Ru5Mo3 (P4/mmm)

This crystal was built from W5Mo3 (P4/mmm) by replacing W by Ru.

The geometry is from r2SCAN (our DFT code, 500 eV cutoff) under symmetry constraints. Values from the hybrid HSE06 (our DFT code) and PBEsol (our DFT code) follow a separate relaxation.

Computing times, on virtual CPUs of a shared AMD EPYC server
Method | k-points | One run
r2SCAN (our DFT code) | 13×13×3 | 66 s on 1 CPU
r2SCAN (VASP) | 13×13×3 | not given
PBEsol (our DFT code) | 13×13×3 | 30 s on 1 CPU
LAK (VASP) | 13×13×3 | not given
MS-B86bl (VASP) | 13×13×3 | not given
HSEsol (our DFT code) | 11×11×3 | 28 s on 8 CPUs
HSE06 (our DFT code) | 11×11×3 | 34 s on 8 CPUs
One run is the wall time to compute the 8-atom cell from scratch, at fixed geometry with those k-points, plus any analysis of its bands, orbitals and charges, which differs between methods.

A machine-learned potential finds that this structure, once disturbed, distorts and gains at least 226 meV per atom. HSE06 tends to make a metal's bands too wide and its moments too large, so a GGA is often nearer to measurement. The density of states is a broadened average over interpolated bands, and can be 20% or more from the value at the Fermi level itself.

The crystal is tetragonal (P4/mmm). Its primitive cell in JSON:
{"lattice_angstrom": [[3.1564, 0.0, 0.0], [0.0, 3.1564, 0.0], [0.0, 0.0, 11.8392]], "species": ["Mo", "Mo", "Mo", "Ru", "Ru", "Ru", "Ru", "Ru"], "fractional": [[0.0, 0.0, 0.5], [0.5, 0.5, 0.1387], [0.5, 0.5, 0.8613], [0.0, 0.0, 0.0], [0.0, 0.0, 0.2358], [0.0, 0.0, 0.7642], [0.5, 0.5, 0.3802], [0.5, 0.5, 0.6198]]}

Property | Method and value
Formation energy (eV/atom) | r2SCAN gives 0.253, HSE06 gives 0.206, PBEsol gives 0.291
Volume per atom (Å³) | r2SCAN gives 14.74, HSE06 gives 14.52, PBEsol gives 14.49
Density of states at E_F (states/eV per atom) | r2SCAN gives 0.87, HSE06 gives 0.45, PBEsol gives 1.12
Highest phonon at Γ (cm⁻¹) | PBEsol gives 249

It has no band gap in r2SCAN, and the states at the Fermi level are mainly Ru d and Mo d. It has none in HSEsol or HSE06 either. The machine-learned potential SevenNet-l3i5 disagrees on the formation energy, giving 0.025 eV/atom.

At 0 K, r2SCAN finds it unstable against strain. In r2SCAN it is unstable against its elements.